Relaxed structures: CaSbSe2F

In CaSbSe2F, every Se atom was replaced by S or Te. Each began in the structure of CaSbSe2F, and the atoms and the lattice relaxed within its symmetry.

CaSbSe2F (P4/nmm), relaxed in LDA (SIESTA):
{"group": "P4/nmm", "origin": 2, "cell": {"a": 3.957, "c": 13.861}, "sites": [["Ca", "2c", 0.25, 0.25, 0.9096], ["F", "2a", 0.25, 0.75, 0], ["Sb", "2c", 0.25, 0.25, 0.3645], ["Se", "2c", 0.25, 0.25, 0.1792], ["Se", "2c", 0.25, 0.25, 0.604]]}

CaSbS2F (P4/nmm), relaxed in r2SCAN+D3(BJ) (GPAW):
{"group": "P4/nmm", "origin": 2, "cell": {"a": 3.857, "c": 13.496}, "sites": [["Ca", "2c", 0.25, 0.25, 0.901], ["F", "2a", 0.25, 0.75, 0], ["S", "2c", 0.25, 0.25, 0.1868], ["S", "2c", 0.25, 0.25, 0.6173], ["Sb", "2c", 0.25, 0.25, 0.3637]]}

CaSbS2F (P4/nmm), relaxed in LDA (SIESTA):
{"group": "P4/nmm", "origin": 2, "cell": {"a": 3.831, "c": 13.219}, "sites": [["Ca", "2c", 0.25, 0.25, 0.9018], ["F", "2a", 0.25, 0.75, 0], ["S", "2c", 0.25, 0.25, 0.1838], ["S", "2c", 0.25, 0.25, 0.6095], ["Sb", "2c", 0.25, 0.25, 0.3675]]}

CaSbTe2F (P4/nmm), relaxed in r2SCAN+D3(BJ) (GPAW):
{"group": "P4/nmm", "origin": 2, "cell": {"a": 4.185, "c": 15.153}, "sites": [["Ca", "2c", 0.25, 0.25, 0.9195], ["F", "2a", 0.25, 0.75, 0], ["Sb", "2c", 0.25, 0.25, 0.3607], ["Te", "2c", 0.25, 0.25, 0.1789], ["Te", "2c", 0.25, 0.25, 0.6044]]}

CaSbTe2F (P4/nmm), relaxed in LDA (SIESTA):
{"group": "P4/nmm", "origin": 2, "cell": {"a": 4.161, "c": 14.845}, "sites": [["Ca", "2c", 0.25, 0.25, 0.9214], ["F", "2a", 0.25, 0.75, 0], ["Sb", "2c", 0.25, 0.25, 0.3624], ["Te", "2c", 0.25, 0.25, 0.1752], ["Te", "2c", 0.25, 0.25, 0.5992]]}

CaSbTe2F (P4/nmm), held on the lattice of CaSbSe2F, relaxed in rev-vdW-DF2 (VASP):
{"group": "P4/nmm", "origin": 2, "cell": {"a": 3.998, "c": 14.155}, "sites": [["Ca", "2c", 0.25, 0.25, 0.9142], ["F", "2a", 0.25, 0.75, 0], ["Sb", "2c", 0.25, 0.25, 0.3716], ["Te", "2c", 0.25, 0.25, 0.1803], ["Te", "2c", 0.25, 0.25, 0.6034]]}

CaSbTe2F (P4/nmm), held on the lattice of CaSbSe2F, relaxed in SCAN+rVV10 (VASP):
{"group": "P4/nmm", "origin": 2, "cell": {"a": 3.979, "c": 14.139}, "sites": [["Ca", "2c", 0.25, 0.25, 0.914], ["F", "2a", 0.25, 0.75, 0], ["Sb", "2c", 0.25, 0.25, 0.3725], ["Te", "2c", 0.25, 0.25, 0.1817], ["Te", "2c", 0.25, 0.25, 0.6058]]}

CaSbTe2F (P4/nmm), held on the lattice of CaSbSe2F, relaxed in r2SCAN+D3(BJ) (GPAW):
{"group": "P4/nmm", "origin": 2, "cell": {"a": 3.97, "c": 14.169}, "sites": [["Ca", "2c", 0.25, 0.25, 0.9141], ["F", "2a", 0.25, 0.75, 0], ["Sb", "2c", 0.25, 0.25, 0.3672], ["Te", "2c", 0.25, 0.25, 0.1793], ["Te", "2c", 0.25, 0.25, 0.6034]]}

CaSbTe2F (P4/nmm), held on the lattice of CaSbSe2F, relaxed in LDA (SIESTA):
{"group": "P4/nmm", "origin": 2, "cell": {"a": 3.956, "c": 13.868}, "sites": [["Ca", "2c", 0.25, 0.25, 0.9157], ["F", "2a", 0.25, 0.75, 0], ["Sb", "2c", 0.25, 0.25, 0.3712], ["Te", "2c", 0.25, 0.25, 0.177], ["Te", "2c", 0.25, 0.25, 0.6045]]}
